Crystal record: Mg6TlIn3Ga6 (C2)

Mg6TlIn3Ga6 was derived from Mg3In2Sn3 (Immm) by replacing Sn by Ga, then replacing 25% of the In by Tl in an ordered pattern.

How was it computed?
We optimised the atoms and lattice with plane-wave PBEsol in VASP, keeping the symmetry. For comparison we relaxed it with the machine-learned potential MACE-MPA-0.

Computing times, on virtual CPUs of a shared AMD EPYC server
Method | k-points | One run
PBEsol (VASP) | 5×5×5 | 2.7 min on 6 CPUs
r2SCAN (VASP) | 5×5×5 | 6.5 min on 4 CPUs
MACE-MPA-0 | n/a | under 1 s on 1 CPU
One run is the wall time to compute the 16-atom cell from scratch, at fixed geometry with those k-points, plus any analysis of its bands, orbitals and charges, which differs between methods.

The density of states is a broadened average over interpolated bands, and can be 20% or more from the value at the Fermi level itself.

What does the calculation predict?
Formation energy (eV/atom): PBEsol gives −0.074, MACE-MPA-0 gives −0.069
Volume per atom (Å³): PBEsol gives 20.50, MACE-MPA-0 gives 21.70
Density of states within 0.4 eV of E_F (states/eV per atom): PBEsol gives 0.39

It has no band gap in PBEsol.

What is known of its stability?
At 0 K, MACE-MPA-0 finds a vibration that is very soft or unstable.

Where are the atoms?
The crystal is monoclinic (C2). Its primitive cell in POSCAR format:
Mg6TlIn3Ga6
1.0
4.1924 4.3649 0
4.2033 -4.3758 0
-2.0962 -2.1824 -8.938
Mg Tl In Ga
6 1 3 6
Direct
0.0005 0 0.0009
0.4997 0.5 0.9995
0.37 0.7504 0.2391
0.8691 0.2496 0.2391
0.1282 0.7483 0.7603
0.6322 0.2517 0.7603
0.2527 0.5 0.5053
0.7531 0 0.5061
0.2469 0 0.4937
0.7462 0.5 0.4924
0.0009 0.5 0.0017
0.4997 0 0.9993
0.6403 0.754 0.779
0.1388 0.246 0.779
0.8588 0.752 0.222
0.3632 0.248 0.222